Relaxed structures: TiCoNi2Si2

Films of TiCoNi2Si2 with (010) faces were cut to different thicknesses. Each has the bulk's composition, and bare surfaces. Indices refer to the conventional cell of the ordered crystal (Pmc21). The in-plane lattice was held at the bulk's, and all atoms relaxed.

The (010) surface of TiCoNi2Si2 (Pmc21), 6.8 Å film, relaxed in LDA (VASP):
12
Lattice="5.8844 0 0 0 3.4671 0 0 0 18.6841" pbc="T T F"
Si 4.216 1.734 6.549
Ti 0.244 0 6.727
Ni 2.056 1.734 7.449
Ni 3.771 0 7.864
Co 5.701 1.734 8.491
Si 1.665 0 8.829
Si 4.607 0 9.855
Co 2.759 1.734 10.193
Ni 0.829 0 10.82
Ni 4.998 1.734 11.235
Ti 3.186 0 11.957
Si 1.274 1.734 12.135

The (010) surface of TiCoNi2Si2 (Pmc21), 13.7 Å film, relaxed in LDA (VASP):
24
Lattice="5.8844 0 0 0 3.4671 0 0 0 25.5193" pbc="T T F"
Si 4.25 1.734 6.589
Ti 0.261 0 6.694
Ni 2.091 1.734 7.398
Ni 3.819 0 7.91
Co 5.752 1.734 8.509
Si 1.7 0 8.762
Si 4.506 0 9.963
Co 2.834 1.734 10.073
Ni 0.724 0 10.665
Ni 4.927 1.734 11.474
Si 1.32 1.734 11.84
Ti 3.122 0 12.156
Ti 0.179 0 13.364
Si 4.262 1.734 13.68
Ni 1.985 1.734 14.045
Ni 3.667 0 14.855
Co 5.777 1.734 15.446
Si 1.564 0 15.556
Si 4.642 0 16.757
Co 2.809 1.734 17.011
Ni 0.877 0 17.609
Ni 5.033 1.734 18.121
Ti 3.203 0 18.826
Si 1.308 1.734 18.931

The (010) surface of TiCoNi2Si2 (Pmc21), 20.5 Å film, relaxed in LDA (VASP):
36
Lattice="5.8844 0 0 0 3.4671 0 0 0 32.3546" pbc="T T F"
Si 4.265 1.734 6.584
Ti 0.276 0 6.687
Ni 2.106 1.734 7.391
Ni 3.835 0 7.906
Co 5.768 1.734 8.504
Si 1.715 0 8.754
Si 4.518 0 9.96
Co 2.854 1.734 10.066
Ni 0.735 0 10.655
Ni 4.939 1.734 11.477
Si 1.338 1.734 11.826
Ti 3.135 0 12.153
Ti 0.184 0 13.336
Si 4.275 1.734 13.691
Ni 1.999 1.734 14.032
Ni 3.681 0 14.862
Si 1.559 0 15.506
Co 5.777 1.734 15.451
Si 4.502 0 16.849
Co 2.835 1.734 16.903
Ni 0.739 0 17.492
Ni 4.942 1.734 18.323
Si 1.333 1.734 18.664
Ti 3.126 0 19.018
Ti 0.192 0 20.201
Si 4.28 1.734 20.528
Ni 1.997 1.734 20.878
Ni 3.678 0 21.7
Co 5.796 1.734 22.289
Si 1.576 0 22.394
Si 4.657 0 23.6
Co 2.826 1.734 23.85
Ni 0.893 0 24.449
Ni 5.048 1.734 24.963
Ti 3.218 0 25.668
Si 1.323 1.734 25.77
